Relaxed structures: NbSiAs

In NbSiAs, one As atom in 8 was replaced by Al, Pb or Bi. All runs used one cell of 24 atoms, in which the atoms and the lattice relaxed.

Al substituting for As in NbSiAs (P4/nmm), 1 in 8, relaxed in r2SCAN:
{"group": "I4mm", "cell": {"a": 6.985, "c": 15.925}, "sites": [["Al", "2a", 0, 0, 0.2981], ["As", "2a", 0, 0, 0.8059], ["As", "4b", 0, 0.5, 0.3061], ["As", "8c", 0.2432, 0.2432, 0.1966], ["Nb", "2a", 0, 0, 0.1229], ["Nb", "2a", 0, 0, 0.6283], ["Nb", "4b", 0, 0.5, 0.1273], ["Nb", "8c", 0.2476, 0.2476, 0.8738], ["Si", "8d", 0, 0.2492, 0.4998], ["Si", "8d", 0, 0.2509, 0.9992]]}

Al substituting for As in NbSiAs (P4/nmm), 1 in 8, relaxed in PBEsol:
{"group": "I4mm", "cell": {"a": 6.933, "c": 15.838}, "sites": [["Al", "2a", 0, 0, 0.2989], ["As", "2a", 0, 0, 0.8053], ["As", "4b", 0, 0.5, 0.3055], ["As", "8c", 0.244, 0.244, 0.197], ["Nb", "2a", 0, 0, 0.1234], ["Nb", "2a", 0, 0, 0.6282], ["Nb", "4b", 0, 0.5, 0.1273], ["Nb", "8c", 0.2473, 0.2473, 0.8737], ["Si", "8d", 0, 0.2493, 0.4997], ["Si", "8d", 0, 0.2508, 0.9992]]}

Pb substituting for As in NbSiAs (P4/nmm), 1 in 8, relaxed in r2SCAN:
{"group": "I4mm", "cell": {"a": 7.051, "c": 16.005}, "sites": [["As", "2a", 0, 0, 0.8058], ["As", "4b", 0, 0.5, 0.3082], ["As", "8c", 0.2492, 0.2492, 0.1924], ["Nb", "2a", 0, 0, 0.1231], ["Nb", "2a", 0, 0, 0.6256], ["Nb", "4b", 0, 0.5, 0.1267], ["Nb", "8c", 0.2419, 0.2419, 0.8753], ["Pb", "2a", 0, 0, 0.3044], ["Si", "8d", 0, 0.2497, 0.0006], ["Si", "8d", 0, 0.2507, 0.4994]]}

Pb substituting for As in NbSiAs (P4/nmm), 1 in 8, relaxed in PBEsol:
{"group": "I4mm", "cell": {"a": 6.997, "c": 15.896}, "sites": [["As", "2a", 0, 0, 0.8043], ["As", "4b", 0, 0.5, 0.3071], ["As", "8c", 0.2496, 0.2496, 0.1933], ["Nb", "2a", 0, 0, 0.1238], ["Nb", "2a", 0, 0, 0.6255], ["Nb", "4b", 0, 0.5, 0.1269], ["Nb", "8c", 0.2415, 0.2415, 0.875], ["Pb", "2a", 0, 0, 0.3048], ["Si", "8d", 0, 0.2496, 0.0008], ["Si", "8d", 0, 0.2509, 0.4993]]}

Bi substituting for As in NbSiAs (P4/nmm), 1 in 8, relaxed in r2SCAN:
{"group": "I4mm", "cell": {"a": 7.062, "c": 16.008}, "sites": [["As", "2a", 0, 0, 0.8062], ["As", "4b", 0, 0.5, 0.3087], ["As", "8c", 0.2486, 0.2486, 0.6913], ["Bi", "2a", 0, 0, 0.3041], ["Nb", "2a", 0, 0, 0.1237], ["Nb", "2a", 0, 0, 0.6252], ["Nb", "4b", 0, 0.5, 0.1269], ["Nb", "8c", 0.2423, 0.2423, 0.8754], ["Si", "8d", 0, 0.2499, 0.001], ["Si", "8d", 0, 0.251, 0.4997]]}

Bi substituting for As in NbSiAs (P4/nmm), 1 in 8, relaxed in PBEsol:
{"group": "I4mm", "cell": {"a": 7.007, "c": 15.901}, "sites": [["As", "2a", 0, 0, 0.8044], ["As", "4b", 0, 0.5, 0.3074], ["As", "8c", 0.2483, 0.2483, 0.6924], ["Bi", "2a", 0, 0, 0.3044], ["Nb", "2a", 0, 0, 0.1243], ["Nb", "2a", 0, 0, 0.6251], ["Nb", "4b", 0, 0.5, 0.1271], ["Nb", "8c", 0.2418, 0.2418, 0.8751], ["Si", "8d", 0, 0.2497, 0.0012], ["Si", "8d", 0, 0.2512, 0.4995]]}
